Relaxed structures: Ti6Ni2N

Films of Ti6Ni2N were cut with (100) or (110) faces. Each has the bulk's composition, and bare surfaces. Indices refer to the conventional cell of the ordered crystal (C2/m). The in-plane lattice was held at the bulk's, and all atoms relaxed.

The (110) surface of Ti6Ni2N (C2/m), 11.4 Å film, relaxed in r2SCAN:
36
Lattice="8.2461 -0.0217 0 -0.0692 5.3044 0 0 0 23.7018" pbc="T T F"
Ti 7.945 0.815 6.581
Ti 4.448 0.912 6.627
Ni 2.157 1.831 7.077
Ti 6.163 3.931 7.465
N 8.158 4.46 7.477
Ti 1.958 4.904 7.816
Ni 6.183 1.56 7.928
Ti 0.366 2.769 8.562
Ti 3.699 2.764 8.685
Ti 7.749 0.005 9.391
Ti 4.579 0.061 9.381
Ni 2.071 1.247 9.708
Ti 6.192 2.94 10.193
N 8.166 3.58 10.41
Ti 1.899 4.199 10.57
Ni 6.116 0.583 11.196
Ti 0.412 1.897 11.454
Ti 3.642 1.912 11.471
Ti 4.477 4.39 12.231
Ti 7.707 4.405 12.248
Ni 2.072 0.415 12.506
Ti 6.22 2.103 13.132
N 8.199 2.7 13.292
Ti 1.927 3.362 13.508
Ni 6.048 5.055 13.994
Ti 3.609 0.936 14.321
Ti 0.439 0.992 14.311
Ti 4.419 3.538 15.017
Ti 7.753 3.533 15.14
Ni 1.936 4.742 15.774
Ti 6.161 1.398 15.886
N 8.207 1.82 16.225
Ti 1.956 2.371 16.237
Ni 5.962 4.471 16.624
Ti 3.74 0.085 17.074
Ti 0.243 0.183 17.121

The (110) surface of Ti6Ni2N (C2/m), 11.4 Å film, relaxed in PBEsol:
36
Lattice="8.2001 0.0015 0 -0.054 5.2491 0 0 0 23.7018" pbc="T T F"
Ti 7.893 0.847 6.624
Ti 4.384 0.89 6.709
Ni 2.11 1.914 7.031
Ti 6.139 3.905 7.5
N 8.12 4.426 7.491
Ti 1.935 4.899 7.843
Ni 6.132 1.543 7.994
Ti 0.369 2.737 8.584
Ti 3.675 2.739 8.686
Ti 7.705 0.03 9.402
Ti 4.531 0.061 9.407
Ni 2.062 1.247 9.725
Ti 6.157 2.94 10.207
N 8.126 3.565 10.418
Ti 1.896 4.153 10.575
Ni 6.081 0.604 11.195
Ti 0.406 1.872 11.458
Ti 3.639 1.902 11.465
Ti 4.452 4.357 12.237
Ti 7.686 4.387 12.244
Ni 2.064 0.406 12.506
Ti 6.196 2.106 13.127
N 8.166 2.696 13.284
Ti 1.934 3.319 13.495
Ni 6.029 5.013 13.976
Ti 3.614 0.949 14.295
Ti 0.44 0.98 14.3
Ti 4.416 3.52 15.016
Ti 7.723 3.522 15.118
Ni 1.959 4.716 15.708
Ti 6.156 1.36 15.859
N 8.172 1.835 16.211
Ti 1.952 2.354 16.202
Ni 5.981 4.346 16.67
Ti 3.761 0.12 16.993
Ti 0.253 0.163 17.078
